Relaxed structures: Ba2TiNbO6

In Ba2TiNbO6, one Ba atom in 6 was replaced by Sr or La. All runs used one cell of 30 atoms, in which the atoms and the lattice relaxed.

Sr substituting for Ba in Ba2TiNbO6 (P4/mmm), 1 in 6, relaxed in PBE (Quantum ESPRESSO):
{"group": "Cmm2", "cell": {"a": 5.754, "b": 17.257, "c": 8.137}, "sites": [["Ba", "2b", 0, 0.5, 0.7596], ["Ba", "4e", 0, 0.1666, 0.2402], ["Ba", "4e", 0, 0.1667, 0.761], ["Nb", "2a", 0, 0, 0.4983], ["Nb", "4e", 0, 0.3341, 0.4991], ["O", "2a", 0, 0, 0.25], ["O", "2a", 0, 0, 0.7498], ["O", "4c", 0.25, 0.25, 0.0006], ["O", "4c", 0.25, 0.25, 0.4997], ["O", "4e", 0, 0.3341, 0.7499], ["O", "4e", 0, 0.3351, 0.2501], ["O", "8f", 0.2477, 0.4177, 0.004], ["O", "8f", 0.2488, 0.4173, 0.4975], ["Sr", "2b", 0, 0.5, 0.23], ["Ti", "2a", 0, 0, 0.0022], ["Ti", "4e", 0, 0.334, 0.0015]]}

La substituting for Ba in Ba2TiNbO6 (P4/mmm), 1 in 6, relaxed in PBE (Quantum ESPRESSO):
{"group": "Cmm2", "cell": {"a": 5.764, "b": 17.274, "c": 8.136}, "sites": [["Ba", "2b", 0, 0.5, 0.7525], ["Ba", "4e", 0, 0.1669, 0.7595], ["Ba", "4e", 0, 0.1674, 0.2429], ["La", "2b", 0, 0.5, 0.2137], ["Nb", "2a", 0, 0, 0.4985], ["Nb", "4e", 0, 0.3342, 0.4997], ["O", "2a", 0, 0, 0.249], ["O", "2a", 0, 0, 0.7521], ["O", "4c", 0.25, 0.25, 0.0007], ["O", "4c", 0.25, 0.25, 0.5], ["O", "4e", 0, 0.3346, 0.7518], ["O", "4e", 0, 0.3368, 0.2491], ["O", "8f", 0.2429, 0.4197, 0.0097], ["O", "8f", 0.248, 0.4178, 0.496], ["Ti", "2a", 0, 0, 0.0013], ["Ti", "4e", 0, 0.3323, 0.0012]]}
